Trigonal In2PAs from first principles

The starting structure is that of InAs (Fm-3m), with half of the As replaced by P in one ordered arrangement.

How was it computed?
VASP relaxed the cell in PBE, with PBE PAW potentials (P, As, In_d), a 450 eV cutoff, Gaussian smearing of 0.1 eV. A copy was also relaxed with the machine-learned potential PET-OMat-S.

Computing times, on virtual CPUs of a shared server
Method | k-points | One run
PBE (VASP) | 11×11×11 | not given
r2SCAN (GPAW) | 11×11×11 | 9.3 min on 6 CPUs
PET-OMat-S | n/a | under 1 s on 1 CPU
One run is the wall time to compute the 4-atom cell from scratch, at fixed geometry with those k-points, plus any analysis of its bands, orbitals and charges, which differs between methods.

The density of states is a broadened average over interpolated bands, and can be 20% or more from the value at the Fermi level itself. The formation energy's elemental references include orthorhombic P. The Fermi velocity is from interpolated bands, which at times puts it 10 to 20% too low.

Where are the atoms?
The crystal is trigonal (R-3m). Its primitive cell in fractional coordinates:
a, b, c = 3.973, 3.973, 6.975 Å; α, β, γ = 106.55°, 106.55°, 60°
P 0.5 0.5 0.5
As 0 0 0
In 0.7542 0.7542 0.2626
In 0.2458 0.2458 0.7374

What is known of its stability?
At 0 K, local-orbital PW91 in the program SIESTA finds no imaginary vibration at the zone centre. In PBE another structure, of space group P-4m2, lies 215 meV/atom lower.

What does the calculation predict?
Property | PBE | PET-OMat-S
Formation energy (eV/atom) | −0.016 | −0.008
Volume per atom (Å³) | 22.51 | 22.47
Bulk modulus (GPa) | n/a | 60
Density of states at E_F (states/eV per atom) | 0.56 | n/a
Highest phonon at Γ (cm⁻¹) | n/a | 180
Mean Fermi velocity (10⁵ m/s) | 6.6 | n/a

It has no band gap in PBE, and the states at the Fermi level are mainly As p and P p. The tight-binding model GFN1-xTB disagrees on the highest TO phonon at Γ, giving 284 cm⁻¹.

What has been measured?
A sample of this composition has been made, with a cell that fits F-43m (quoted by Kekelidze et al., 2022).